TiIr4In3 (I4/mmm)

This crystal was built from TiRh4In3 (I4/mmm) by replacing Rh by Ir.

Method
Structure relaxed by r2SCAN in the program VASP. Relaxed separately: PBEsol (GPAW) and the machine-learned potential MACE-MPA-0.

Computing times, on virtual CPUs of a shared Intel Xeon server
Method | k-points | One run
r2SCAN (VASP) | 9×9×9 | not given
r2SCAN (GPAW) | 9×9×9 | 17 min on 8 CPUs
PBEsol (GPAW) | 9×9×9 | 4 min on 8 CPUs
r2SCAN-L (VASP) | 9×9×9 | not given
LAK (VASP) | 9×9×9 | not given
MACE-MPA-0 | n/a | under 1 s on 1 CPU
One run is the wall time to compute the 8-atom cell from scratch, at fixed geometry with those k-points, plus any analysis of its bands, orbitals and charges, which differs between methods.

The density of states is a broadened average over interpolated bands, and can be 20% or more from the value at the Fermi level itself.

Properties
Property | Method and value
Formation energy (eV/atom) | r2SCAN gives −0.427, PBEsol gives −0.321, MACE-MPA-0 gives −0.298
Volume per atom (Å³) | r2SCAN gives 16.32, PBEsol gives 15.98, MACE-MPA-0 gives 16.57
Bulk modulus (GPa) | MACE-MPA-0 gives 199
Density of states at E_F (states/eV per atom) | r2SCAN gives 0.33, PBEsol gives 0.36

It has no band gap in r2SCAN.

Stability
At 0 K, MACE-MPA-0 finds no imaginary vibration in a supercell of 32 atoms.

Structure
data_TiIr4In3
_symmetry_space_group_name_H-M 'I4/mmm'
_symmetry_Int_Tables_number 139
_cell_length_a 4.261
_cell_length_b 4.261
_cell_length_c 14.382
_cell_angle_alpha 90
_cell_angle_beta 90
_cell_angle_gamma 90
loop_
_atom_site_label
_atom_site_fract_x
_atom_site_fract_y
_atom_site_fract_z
Ti1 0 0 0
Ir1 0 0.5 0.1194
In1 0 0 0.5
In2 0 0 0.2509